Relaxed structures: ScGe2SbTe5

The amount of Cl in ScGe2SbTe5 was varied, by putting it in place of one Te atom (next to 6 Ge) in cells of 36 and 9 atoms. In each cell the atoms and the lattice relaxed.

ScGe2SbTe5 (P3m1), relaxed in LDA (CP2K):
{"group": "P3m1", "cell": {"a": 4.15, "c": 16.782}, "sites": [["Ge", "1b", "1/3", "2/3", 0.897], ["Ge", "1c", "2/3", "1/3", 0.1011], ["Sb", "1a", 0, 0, 0.6757], ["Sc", "1a", 0, 0, 0.3178], ["Te", "1a", 0, 0, 0.0072], ["Te", "1b", "1/3", "2/3", 0.2133], ["Te", "1b", "1/3", "2/3", 0.5747], ["Te", "1c", "2/3", "1/3", 0.4092], ["Te", "1c", "2/3", "1/3", 0.8042]]}

Cl substituting for Te (next to 6 Ge) in ScGe2SbTe5 (P3m1), 5% Cl, spin-polarized, relaxed in r2SCAN+rVV10 (VASP):
{"group": "P3m1", "cell": {"a": 8.407, "c": 17.114}, "sites": [["Cl", "1a", 0, 0, 0.0178], ["Ge", "1b", "1/3", "2/3", 0.0963], ["Ge", "1c", "2/3", "1/3", 0.8953], ["Ge", "3d", 0.1673, 0.3345, 0.8964], ["Ge", "3d", 0.3414, 0.1707, 0.1014], ["Sb", "1a", 0, 0, 0.6801], ["Sb", "3d", 0.5001, 0.0002, 0.6783], ["Sc", "1a", 0, 0, 0.3143], ["Sc", "3d", 0.0046, 0.5023, 0.3154], ["Te", "1b", "1/3", "2/3", 0.4071], ["Te", "1b", "1/3", "2/3", 0.8109], ["Te", "1c", "2/3", "1/3", 0.2037], ["Te", "1c", "2/3", "1/3", 0.5811], ["Te", "3d", 0.1656, 0.3311, 0.5814], ["Te", "3d", 0.167, 0.334, 0.2094], ["Te", "3d", 0.3335, 0.1668, 0.8053], ["Te", "3d", 0.335, 0.1675, 0.4039], ["Te", "3d", 0.5004, 0.0009, 0.0063]]}

Cl substituting for Te (next to 6 Ge) in ScGe2SbTe5 (P3m1), 5% Cl, spin-polarized, relaxed in rev-vdW-DF2 (VASP):
{"group": "P3m1", "cell": {"a": 8.395, "c": 17.161}, "sites": [["Cl", "1a", 0, 0, 0.0199], ["Ge", "1b", "1/3", "2/3", 0.0988], ["Ge", "1c", "2/3", "1/3", 0.8946], ["Ge", "3d", 0.1656, 0.3313, 0.8967], ["Ge", "3d", 0.34, 0.17, 0.1038], ["Sb", "1a", 0, 0, 0.6745], ["Sb", "3d", 0.0023, 0.5011, 0.6732], ["Sc", "1a", 0, 0, 0.3171], ["Sc", "3d", 0.0039, 0.502, 0.3178], ["Te", "1b", "1/3", "2/3", 0.4103], ["Te", "1b", "1/3", "2/3", 0.8102], ["Te", "1c", "2/3", "1/3", 0.2086], ["Te", "1c", "2/3", "1/3", 0.5751], ["Te", "3d", 0.1648, 0.3296, 0.5741], ["Te", "3d", 0.167, 0.3339, 0.2134], ["Te", "3d", 0.3337, 0.1668, 0.8029], ["Te", "3d", 0.3351, 0.1675, 0.4074], ["Te", "3d", 0.5007, 0.0014, 0.0076]]}

Cl substituting for Te (next to 6 Ge) in ScGe2SbTe5 (P3m1), 5% Cl, spin-polarized, relaxed in LDA (CP2K):
{"group": "P3m1", "cell": {"a": 8.264, "c": 16.846}, "sites": [["Cl", "1a", 0, 0, 0.0178], ["Ge", "1b", "1/3", "2/3", 0.0992], ["Ge", "1c", "2/3", "1/3", 0.8957], ["Ge", "3d", 0.1661, 0.3321, 0.8979], ["Ge", "3d", 0.3381, 0.1691, 0.1031], ["Sb", "1a", 0, 0, 0.6746], ["Sb", "3d", 0.0007, 0.5003, 0.6725], ["Sc", "1a", 0, 0, 0.3175], ["Sc", "3d", 0.0035, 0.5017, 0.3175], ["Te", "1b", "1/3", "2/3", 0.4104], ["Te", "1b", "1/3", "2/3", 0.8107], ["Te", "1c", "2/3", "1/3", 0.2076], ["Te", "1c", "2/3", "1/3", 0.5729], ["Te", "3d", 0.165, 0.33, 0.5732], ["Te", "3d", 0.1666, 0.3332, 0.2131], ["Te", "3d", 0.3333, 0.1666, 0.8044], ["Te", "3d", 0.3355, 0.1677, 0.4083], ["Te", "3d", 0.5006, 0.0011, 0.0078]]}

Cl substituting for Te (next to 6 Ge) in ScGe2SbTe5 (P3m1), 20% Cl, relaxed in r2SCAN+rVV10 (VASP):
9
Lattice="4.2404 0 0 -2.1202 3.6723 0 0 0 16.7137" pbc="T T T"
Cl 0 0 0.286
Ge 2.12 1.224 1.653
Te 0 2.448 3.293
Sc 0 0 5.174
Te 2.12 1.224 6.666
Te 0 2.448 9.751
Sb 0 0 11.36
Te 2.12 1.224 13.617
Ge 0 2.448 15.055

Cl substituting for Te (next to 6 Ge) in ScGe2SbTe5 (P3m1), 20% Cl, relaxed in rev-vdW-DF2 (VASP):
9
Lattice="4.2452 0 0 -2.1226 3.6764 0 0 0 16.6327" pbc="T T T"
Cl 0 0 0.261
Ge 2.123 1.225 1.671
Te 0 2.451 3.326
Sc 0 0 5.185
Te 2.123 1.225 6.687
Te 0 2.451 9.623
Sb 0 0 11.269
Te 2.123 1.225 13.515
Ge 0 2.451 14.995

Cl substituting for Te (next to 6 Ge) in ScGe2SbTe5 (P3m1), 20% Cl, relaxed in LDA (CP2K):
9
Lattice="4.1828 0 0 -2.0914 3.6224 0 0 0 16.1703" pbc="T T T"
Cl 0 0 0.217
Ge 2.091 1.207 1.575
Te 0 2.415 3.189
Sc 0 0 5.015
Te 2.091 1.207 6.497
Te 0 2.415 9.348
Sb 0 0 10.983
Te 2.091 1.207 13.2
Ge 0 2.415 14.657
